Relaxed structures: SnGeS2Se2

In a sheet of SnGeS2Se2, every Ge atom was replaced by Si, Ti, Zr or Hf. Each began in the structure of SnGeS2Se2, and the atoms and the in-plane lattice relaxed within its symmetry.

A sheet of SnGeS2Se2, relaxed in PBEsol (VASP):
6
Lattice="3.6124 0 0 0 6.2491 0 0 0 16.1182" pbc="T T F"
Se 0 4.069 6.505
S 1.806 1.15 6.644
Sn 0 0 8.059
Ge 1.806 3.125 8.059
S 1.806 5.099 9.474
Se 0 2.18 9.613

A sheet of SnGeS2Se2, relaxed in r2SCAN (VASP):
6
Lattice="3.641 0 0 0 6.2981 0 0 0 16.1182" pbc="T T F"
Se 0 4.107 6.518
S 1.82 1.151 6.656
Sn 0 0 8.059
Ge 1.82 3.149 8.059
S 1.82 5.147 9.462
Se 0 2.191 9.601

A sheet of SnSiS2Se2, relaxed in PBEsol (VASP):
6
Lattice="3.5644 0 0 0 6.1543 0 0 0 16.0567" pbc="T T F"
Se 0 3.967 6.516
S 1.782 1.221 6.651
Sn 0 0 8.028
Si 1.782 3.077 8.028
S 1.782 4.934 9.406
Se 0 2.187 9.541

A sheet of SnTiS2Se2, relaxed in PBEsol (VASP):
6
Lattice="3.5077 0 0 0 6.3741 0 0 0 16.181" pbc="T T F"
Se 0 4.163 6.5
S 1.754 1.206 6.678
Sn 0 0 8.091
Ti 1.754 3.187 8.091
S 1.754 5.168 9.503
Se 0 2.211 9.681

A sheet of SnZrS2Se2, relaxed in PBEsol (VASP):
6
Lattice="3.6589 0 0 0 6.4985 0 0 0 16.2508" pbc="T T F"
Se 0 4.301 6.481
S 1.829 1.104 6.692
Sn 0 0 8.125
Zr 1.829 3.249 8.125
S 1.829 5.394 9.559
Se 0 2.198 9.77

A sheet of SnHfS2Se2, relaxed in PBEsol (VASP):
6
Lattice="3.6509 0 0 0 6.4558 0 0 0 16.2447" pbc="T T F"
Se 0 4.259 6.49
S 1.825 1.118 6.692
Sn 0 0 8.122
Hf 1.825 3.228 8.122
S 1.825 5.338 9.553
Se 0 2.197 9.754

A sheet of SnZrS2Se2, held on the lattice of SnGeS2Se2, relaxed in PBEsol (VASP):
6
Lattice="3.6142 0 0 0 6.2475 0 0 0 16.1182" pbc="T T F"
Se 0 4.123 6.376
S 1.807 1.051 6.579
Sn 0 0 8.059
Zr 1.807 3.124 8.059
S 1.807 5.197 9.539
Se 0 2.124 9.742
